Relaxed structures: Al8P7As

One point defect at a time was put into Al8P7As: Al vacancy (site 2 of 8); Al vacancy (site 4 of 8); Al vacancy (site 5 of 8). The perfect cell has 48 atoms. Its lattice was held, and the atoms relaxed.

A neutral Al vacancy (site 2 of 8) in Al8P7As (R3m), 48-atom cell, spin-polarized, relaxed in PBE (VASP):
47
Lattice="0 -6.7764 0 5.8686 3.3882 0 -1.9562 1.1294 25.5593" pbc="T T T"
As -0.005 -4.52 0.796
As 1.96 -1.132 0.797
As 3.912 2.264 0.796
Al 0.001 -4.517 3.276
Al 1.954 -1.128 3.276
Al 3.912 2.257 3.276
P 0 -2.259 4.065
P 3.912 -2.259 4.063
P 1.956 1.13 4.065
Al 0 -2.259 6.454
Al 3.912 -2.259 6.453
Al 1.956 1.13 6.454
P 1.956 -3.388 7.242
P 0 0 7.242
P 3.912 0 7.242
Al 1.956 -3.388 9.631
Al 0 0 9.631
Al 3.912 0 9.631
P 0 -4.518 10.418
P 1.956 -1.129 10.419
P 3.912 2.259 10.418
Al 0 -4.518 12.808
Al 1.956 -1.129 12.81
Al 3.913 2.259 12.808
P -0.001 -2.259 13.595
P 3.913 -2.259 13.595
P 1.956 1.13 13.595
Al 0.001 -2.258 15.987
Al 3.912 -2.258 15.987
Al 1.957 1.128 15.987
P 1.957 -3.386 16.768
P 0.003 -0.002 16.768
P 3.91 -0.002 16.768
Al 1.956 -3.395 19.17
Al -0.005 0.003 19.17
Al 3.918 0.003 19.17
P 0 -4.518 19.931
P 1.956 -1.13 19.882
P 3.913 2.259 19.931
Al 0 -4.518 22.314
Al 3.912 2.259 22.314
P 0.054 -2.228 23.044
P 3.858 -2.228 23.044
P 1.956 1.067 23.044
Al 0.007 -2.254 25.386
Al 3.905 -2.255 25.386
Al 1.956 1.121 25.386

A neutral Al vacancy (site 4 of 8) in Al8P7As (R3m), 48-atom cell, spin-polarized, relaxed in PBE (VASP):
47
Lattice="0 -6.7764 0 5.8686 3.3882 0 -1.9562 1.1294 25.5593" pbc="T T T"
As 0 -4.517 0.815
As 1.956 -1.129 0.815
As 3.912 2.259 0.815
Al 0 -4.517 3.294
Al 1.956 -1.13 3.294
Al 3.912 2.259 3.294
P 0 -2.259 4.078
P 3.912 -2.259 4.076
P 1.956 1.129 4.076
Al 0 -2.259 6.47
Al 3.913 -2.259 6.467
Al 1.956 1.129 6.467
P 1.958 -3.389 7.252
P 0 0.002 7.252
P 3.911 -0.001 7.252
Al 1.956 -3.388 9.645
Al 0 0 9.645
Al 3.913 0 9.645
P 0 -4.513 10.424
P 1.953 -1.132 10.424
P 3.916 2.256 10.424
Al 0 -4.511 12.827
Al 1.95 -1.133 12.827
Al 3.919 2.255 12.827
P 0 -2.259 13.579
P 3.913 -2.259 13.569
P 1.956 1.129 13.569
Al 3.912 -2.259 15.944
Al 1.956 1.13 15.944
P 1.957 -3.389 16.726
P 0 0.001 16.726
P 3.912 0 16.726
Al 1.949 -3.384 19.091
Al 0 -0.009 19.091
Al 3.92 0.004 19.091
P 0 -4.517 19.902
P 1.956 -1.13 19.902
P 3.913 2.259 19.903
Al 0 -4.519 22.283
Al 1.957 -1.129 22.283
Al 3.911 2.259 22.283
P 0 -2.259 23.079
P 3.912 -2.259 23.08
P 1.956 1.129 23.08
Al 0 -2.259 25.457
Al 3.912 -2.259 25.457
Al 1.956 1.129 25.457

A neutral Al vacancy (site 5 of 8) in Al8P7As (R3m), 48-atom cell, spin-polarized, relaxed in PBE (VASP):
47
Lattice="0 -6.7764 0 5.8686 3.3882 0 -1.9562 1.1294 25.5593" pbc="T T T"
As 0 -4.518 0.82
As 1.956 -1.129 0.823
As 3.912 2.259 0.82
Al 0 -4.518 3.3
Al 1.956 -1.129 3.304
Al 3.913 2.259 3.3
P -0.001 -2.26 4.082
P 3.914 -2.26 4.082
P 1.956 1.131 4.082
Al 0 -2.259 6.477
Al 3.913 -2.259 6.477
Al 1.956 1.129 6.477
P 1.956 -3.384 7.255
P 0.004 -0.002 7.255
P 3.909 -0.002 7.255
Al 1.956 -3.379 9.66
Al 0.008 -0.005 9.66
Al 3.904 -0.005 9.66
P 0 -4.518 10.398
P 1.956 -1.129 10.417
P 3.912 2.259 10.398
Al 0 -4.518 12.773
Al 3.912 2.259 12.773
P -0.002 -2.26 13.557
P 3.914 -2.26 13.557
P 1.956 1.131 13.557
Al 0.008 -2.254 15.923
Al 3.904 -2.254 15.923
Al 1.956 1.12 15.923
P 1.956 -3.388 16.733
P 0 0 16.733
P 3.912 0 16.733
Al 1.956 -3.39 19.115
Al -0.001 0.001 19.116
Al 3.914 0.001 19.115
P 0 -4.517 19.911
P 1.956 -1.129 19.91
P 3.912 2.259 19.911
Al 0 -4.517 22.293
Al 1.956 -1.129 22.293
Al 3.912 2.259 22.293
P 0 -2.258 23.086
P 3.912 -2.259 23.086
P 1.956 1.129 23.086
Al 0 -2.258 25.466
Al 3.912 -2.259 25.466
Al 1.956 1.129 25.466
